Relaxed structures: InGa2AlSb4

In InGa2AlSb4, one Sb atom in 16 (next to 3 Al and 1 Ga) was replaced by Ge or As. All runs used one cell of 32 atoms, in which the atoms and the lattice relaxed.

InGa2AlSb4 (P3m1), relaxed in PBE (VASP):
{"group": "P3m1", "cell": {"a": 4.462, "c": 14.704}, "sites": [["Al", "1a", 0, 0, 0.2496], ["Ga", "1c", "2/3", "1/3", 0.006], ["Ga", "1c", "2/3", "1/3", 0.4939], ["In", "1a", 0, 0, 0.752], ["Sb", "1a", 0, 0, 0.4342], ["Sb", "1a", 0, 0, 0.9467], ["Sb", "1c", "2/3", "1/3", 0.1903], ["Sb", "1c", "2/3", "1/3", 0.6771]]}

Ge substituting for Sb (next to 3 Al and 1 Ga) in InGa2AlSb4 (P3m1), 1 in 16, relaxed in PBE (VASP):
{"group": "P3m1", "cell": {"a": 8.856, "c": 14.693}, "sites": [["Al", "1c", "2/3", "1/3", 0.2466], ["Al", "3d", 0.1571, 0.3142, 0.2447], ["Ga", "1a", 0, 0, 0.0227], ["Ga", "1a", 0, 0, 0.4932], ["Ga", "3d", 0.0011, 0.5006, 0.4919], ["Ga", "3d", 0.0017, 0.5008, 0.0077], ["Ge", "1a", 0, 0, 0.1925], ["In", "1c", "2/3", "1/3", 0.7535], ["In", "3d", 0.1665, 0.3331, 0.7551], ["Sb", "1a", 0, 0, 0.6759], ["Sb", "1c", "2/3", "1/3", 0.4321], ["Sb", "1c", "2/3", "1/3", 0.9473], ["Sb", "3d", 0.0007, 0.5004, 0.6754], ["Sb", "3d", 0.0033, 0.5017, 0.1911], ["Sb", "3d", 0.1642, 0.3285, 0.9487], ["Sb", "3d", 0.1662, 0.3323, 0.4305]]}

As substituting for Sb (next to 3 Al and 1 Ga) in InGa2AlSb4 (P3m1), 1 in 16, relaxed in PBE (VASP):
{"group": "P3m1", "cell": {"a": 8.881, "c": 14.625}, "sites": [["Al", "1c", "2/3", "1/3", 0.249], ["Al", "3d", 0.1592, 0.3185, 0.2458], ["As", "1a", 0, 0, 0.1911], ["Ga", "1a", 0, 0, 0.0158], ["Ga", "1a", 0, 0, 0.4944], ["Ga", "3d", 0.0013, 0.5006, 0.4921], ["Ga", "3d", 0.5007, 0.0014, 0.0063], ["In", "1c", "2/3", "1/3", 0.7499], ["In", "3d", 0.166, 0.3321, 0.7545], ["Sb", "1a", 0, 0, 0.6775], ["Sb", "1c", "2/3", "1/3", 0.4341], ["Sb", "1c", "2/3", "1/3", 0.9451], ["Sb", "3d", 0.0001, 0.5001, 0.1906], ["Sb", "3d", 0.0025, 0.5012, 0.6765], ["Sb", "3d", 0.1654, 0.3308, 0.4315], ["Sb", "3d", 0.1656, 0.3312, 0.9501]]}
